Relaxed structures: Cs2Sb

Films of Cs2Sb were cut with (010), (100) or (110) faces. Each has the bulk's composition, and bare surfaces. The in-plane lattice was held at the bulk's, and all atoms relaxed.

Cs2Sb (Pnma), relaxed in r2SCAN+D3(BJ)-ATM:
{"group": "Pnma", "cell": {"a": 16.156, "b": 6.421, "c": 11.129}, "sites": [["Cs", "4c", 0.0127, 0.25, 0.1692], ["Cs", "4c", 0.0582, 0.75, 0.4108], ["Cs", "4c", 0.2068, 0.25, 0.8986], ["Cs", "4c", 0.2404, 0.75, 0.7316], ["Sb", "4c", 0.1545, 0.75, 0.0843], ["Sb", "4c", 0.1661, 0.25, 0.5543]]}

The (010) surface of Cs2Sb (Pnma), 9.5 Å film, relaxed in r2SCAN:
36
Lattice="11.2078 0 0 0 16.3306 0 0 0 19.3436" pbc="T T F"
Cs 2.963 0.028 4.379
Cs 2.641 8.194 4.379
Cs 9.584 4.64 6.21
Cs 7.227 12.805 6.21
Cs 5.323 3.983 6.39
Cs 0.281 12.148 6.39
Sb 1.635 2.686 6.529
Sb 3.969 10.852 6.529
Sb 1.9 5.565 6.834
Sb 3.704 13.73 6.834
Cs 9.614 0.533 7.249
Cs 7.198 8.698 7.249
Sb 7.437 2.802 9.672
Cs 3.642 3.678 9.672
Cs 11.075 3.929 9.672
Sb 7.421 5.694 9.672
Cs 3.75 7.706 9.672
Cs 10.962 7.675 9.672
Sb 9.374 10.968 9.672
Cs 1.962 11.843 9.672
Cs 5.737 12.094 9.672
Sb 9.391 13.859 9.672
Cs 5.85 15.84 9.672
Cs 1.854 15.872 9.672
Cs 9.614 0.533 12.094
Cs 7.198 8.698 12.094
Sb 1.9 5.565 12.51
Sb 3.704 13.73 12.51
Sb 1.635 2.686 12.814
Sb 3.969 10.852 12.814
Cs 5.323 3.983 12.954
Cs 0.281 12.148 12.954
Cs 9.584 4.64 13.133
Cs 7.227 12.805 13.133
Cs 2.963 0.028 14.965
Cs 2.641 8.194 14.965

The (010) surface of Cs2Sb (Pnma), 9.5 Å film, relaxed in PBEsol:
36
Lattice="10.9656 0 0 0 16.0376 0 0 0 19.3436" pbc="T T F"
Cs 2.931 0.026 4.534
Cs 2.552 8.045 4.534
Cs 9.348 4.63 6.274
Cs 7.101 12.649 6.274
Sb 1.527 2.653 6.527
Cs 5.185 3.957 6.503
Sb 3.956 10.672 6.527
Cs 0.297 11.975 6.503
Sb 1.834 5.486 6.974
Sb 3.649 13.505 6.974
Cs 9.368 0.56 7.288
Cs 7.08 8.579 7.288
Sb 7.199 2.745 9.672
Cs 3.451 3.402 9.672
Cs 10.77 3.821 9.672
Sb 7.268 5.618 9.672
Cs 3.723 7.455 9.672
Cs 10.708 7.499 9.672
Sb 9.25 10.764 9.672
Cs 2.032 11.421 9.672
Cs 5.679 11.84 9.672
Sb 9.18 13.637 9.672
Cs 1.76 15.474 9.672
Cs 5.74 15.518 9.672
Cs 9.368 0.56 12.056
Cs 7.08 8.579 12.056
Sb 1.834 5.486 12.369
Sb 3.649 13.505 12.369
Sb 1.527 2.653 12.817
Cs 5.185 3.957 12.841
Sb 3.956 10.672 12.817
Cs 0.297 11.975 12.841
Cs 9.348 4.63 13.07
Cs 7.101 12.649 13.07
Cs 2.931 0.026 14.809
Cs 2.552 8.045 14.809

The (010) surface of Cs2Sb (Pnma), 9.5 Å film, relaxed in r2SCAN+D3(BJ)-ATM:
36
Lattice="11.1247 0 0 0 16.175 0 0 0 19.3436" pbc="T T F"
Cs 2.942 0.023 4.353
Cs 2.62 8.111 4.353
Cs 9.517 4.599 6.226
Cs 7.17 12.686 6.226
Cs 5.312 3.934 6.387
Cs 0.25 12.022 6.387
Sb 1.643 2.649 6.549
Sb 3.919 10.737 6.549
Sb 1.906 5.526 6.845
Sb 3.656 13.614 6.845
Cs 9.532 0.511 7.228
Cs 7.155 8.599 7.228
Sb 7.403 2.765 9.672
Cs 3.649 3.655 9.672
Cs 11.012 3.886 9.672
Sb 7.383 5.647 9.672
Cs 10.919 7.61 9.672
Cs 3.754 7.672 9.672
Sb 9.284 10.852 9.672
Cs 1.913 11.743 9.672
Cs 5.675 11.974 9.672
Sb 9.304 13.735 9.672
Cs 5.768 15.698 9.672
Cs 1.808 15.759 9.672
Cs 9.532 0.511 12.116
Cs 7.155 8.599 12.116
Sb 1.906 5.526 12.499
Sb 3.656 13.614 12.499
Sb 1.643 2.649 12.795
Sb 3.919 10.737 12.795
Cs 5.312 3.934 12.956
Cs 0.25 12.022 12.956
Cs 9.517 4.599 13.118
Cs 7.17 12.686 13.118
Cs 2.942 0.023 14.991
Cs 2.62 8.111 14.991

The (100) surface of Cs2Sb (Pnma), 16.0 Å film, relaxed in r2SCAN:
24
Lattice="6.4704 0 0 0 11.2078 0 0 0 28.5355" pbc="T T F"
Cs 1.618 0.849 6.654
Cs 4.853 8.166 6.875
Sb 4.853 0.604 8.706
Sb 1.618 6.638 8.657
Cs 4.853 4.533 9.284
Cs 1.618 2.767 10.119
Cs 1.618 10.143 10.422
Cs 4.853 8.251 10.633
Sb 4.853 0.985 11.613
Sb 1.618 6.327 11.57
Cs 4.853 4.6 13.278
Cs 1.618 1.651 13.993
Cs 4.853 9.557 14.542
Cs 1.618 6.608 15.257
Sb 1.618 10.223 16.923
Sb 4.853 4.881 16.966
Cs 1.618 2.957 17.903
Cs 4.853 1.065 18.114
Cs 4.853 8.441 18.416
Cs 1.618 6.675 19.252
Sb 1.618 10.604 19.83
Sb 4.853 4.57 19.878
Cs 1.618 3.042 21.66
Cs 4.853 10.359 21.882

The (100) surface of Cs2Sb (Pnma), 16.0 Å film, relaxed in PBEsol:
24
Lattice="6.3429 0 0 0 10.9656 0 0 0 28.5355" pbc="T T F"
Cs 1.586 0.844 6.793
Cs 4.757 8.018 6.999
Sb 1.586 6.492 8.747
Sb 4.757 0.581 8.811
Cs 4.757 4.431 9.347
Cs 1.586 2.704 10.211
Cs 1.586 9.924 10.51
Cs 4.757 8.065 10.687
Sb 1.586 6.191 11.627
Sb 4.757 0.969 11.685
Cs 4.757 4.518 13.286
Cs 1.586 1.625 14.005
Cs 4.757 9.34 14.531
Cs 1.586 6.448 15.249
Sb 4.757 4.775 16.908
Sb 1.586 9.996 16.851
Cs 1.586 2.9 17.848
Cs 4.757 1.041 18.026
Cs 4.757 8.262 18.324
Cs 1.586 6.534 19.189
Sb 1.586 10.385 19.724
Sb 4.757 4.474 19.789
Cs 1.586 2.948 21.536
Cs 4.757 10.122 21.742

The (100) surface of Cs2Sb (Pnma), 16.0 Å film, relaxed in r2SCAN+D3(BJ)-ATM:
24
Lattice="6.4172 0 0 0 11.1247 0 0 0 28.5355" pbc="T T F"
Cs 1.604 0.836 6.703
Cs 4.813 8.102 6.909
Sb 1.604 6.593 8.687
Sb 4.813 0.592 8.758
Cs 4.813 4.498 9.322
Cs 1.604 2.735 10.149
Cs 1.604 10.068 10.491
Cs 4.813 8.187 10.652
Sb 1.604 6.273 11.593
Sb 4.813 0.979 11.658
Cs 4.813 4.572 13.284
Cs 1.604 1.693 14.013
Cs 4.813 9.432 14.522
Cs 1.604 6.552 15.252
Sb 4.813 4.852 16.943
Sb 1.604 10.146 16.878
Cs 1.604 2.938 17.883
Cs 4.813 1.057 18.045
Cs 4.813 8.39 18.386
Cs 1.604 6.627 19.214
Sb 4.813 4.532 19.848
Sb 1.604 10.533 19.778
Cs 1.604 3.022 21.627
Cs 4.813 10.289 21.833

The (110) surface of Cs2Sb (Pnma), 8.8 Å film, relaxed in r2SCAN:
36
Lattice="17.5657 0 0 0 11.2078 0 0 0 21.6641" pbc="T T F"
Cs 11.144 1.399 5.265
Cs 6.005 11.093 5.68
Cs 1.576 2.595 6.918
Sb 0.567 10.183 7.042
Cs 2.391 6.904 7.138
Cs 15.61 7.574 7.235
Sb 8.819 0.561 7.897
Sb 3.253 10.412 8.047
Cs 10.299 8.068 8.397
Sb 11.641 0.568 8.699
Cs 15.185 0.648 8.999
Cs 6.165 3.965 9.134
Cs 13.188 4.132 9.513
Sb 17.015 4.717 9.586
Cs 6.216 9.705 9.932
Cs 0.947 1.021 10.291
Sb 2.321 4.643 10.29
Cs 0.942 8.33 10.627
Cs 9.494 2.878 11.037
Sb 8.114 6.565 11.374
Cs 9.488 10.186 11.373
Cs 4.219 1.503 11.732
Sb 10.986 6.491 12.078
Cs 14.813 7.076 12.151
Cs 4.27 7.242 12.53
Cs 12.815 10.56 12.666
Sb 16.359 10.64 12.965
Cs 0.137 3.14 13.267
Sb 7.182 0.796 13.617
Sb 1.616 10.647 13.768
Cs 12.391 3.634 14.43
Cs 8.044 4.304 14.526
Sb 9.868 1.025 14.622
Cs 8.859 8.613 14.746
Cs 4.43 0.114 15.984
Cs 16.857 9.809 16.399

The (110) surface of Cs2Sb (Pnma), 8.8 Å film, relaxed in PBEsol:
36
Lattice="17.2464 0 0 0 10.9656 0 0 0 21.6641" pbc="T T F"
Cs 10.893 1.411 5.451
Cs 5.928 10.839 5.786
Cs 1.569 2.571 6.954
Sb 0.576 9.984 7.071
Cs 2.41 6.776 7.171
Cs 15.358 7.356 7.265
Sb 8.606 0.562 8.045
Sb 3.221 10.223 8.1
Cs 10.114 7.885 8.459
Sb 11.416 0.55 8.814
Cs 14.913 0.6 9.018
Cs 6.098 3.898 9.093
Cs 12.95 4.039 9.561
Sb 16.723 4.614 9.575
Cs 6.089 9.465 10.007
Cs 0.936 1.032 10.264
Sb 2.323 4.552 10.261
Cs 0.931 8.148 10.573
Cs 9.315 2.817 11.092
Sb 7.922 6.413 11.403
Cs 9.31 9.933 11.4
Cs 4.156 1.5 11.657
Sb 10.768 6.352 12.089
Cs 14.541 6.926 12.103
Cs 4.147 7.068 12.571
Cs 12.579 10.365 12.646
Sb 16.076 10.416 12.85
Cs 0.131 3.08 13.205
Sb 7.025 0.743 13.564
Sb 1.639 10.404 13.619
Cs 12.134 3.61 14.399
Cs 7.835 4.189 14.494
Sb 9.669 0.982 14.593
Cs 8.676 8.394 14.711
Cs 4.317 0.127 15.878
Cs 16.599 9.554 16.213

The (110) surface of Cs2Sb (Pnma), 8.8 Å film, relaxed in r2SCAN+D3(BJ)-ATM:
36
Lattice="17.4014 0 0 0 11.1247 0 0 0 21.6641" pbc="T T F"
Cs 11.04 1.418 5.28
Cs 5.946 10.989 5.656
Cs 1.532 2.603 6.909
Cs 2.308 6.84 7.126
Sb 0.512 10.129 7.062
Cs 15.347 7.578 7.309
Sb 8.702 0.571 7.922
Sb 3.205 10.344 8.022
Cs 10.183 7.992 8.368
Sb 11.522 0.552 8.707
Cs 15.038 0.693 9.049
Cs 6.128 3.939 9.081
Cs 13.025 4.144 9.459
Sb 16.836 4.687 9.598
Cs 6.117 9.601 9.946
Cs 0.955 1.04 10.301
Sb 2.307 4.626 10.294
Cs 0.929 8.276 10.605
Cs 9.408 2.849 11.059
Sb 8.03 6.499 11.37
Cs 9.383 10.085 11.363
Cs 4.22 1.524 11.718
Sb 10.903 6.438 12.066
Cs 14.713 6.981 12.205
Cs 4.21 7.185 12.583
Cs 12.701 10.432 12.615
Sb 16.217 10.572 12.957
Cs 0.154 3.133 13.296
Sb 7.132 0.78 13.642
Sb 1.636 10.554 13.742
Cs 12.392 3.546 14.356
Cs 8.03 4.284 14.538
Sb 9.825 0.996 14.603
Cs 8.806 8.521 14.755
Cs 4.391 0.136 16.008
Cs 16.699 9.707 16.384
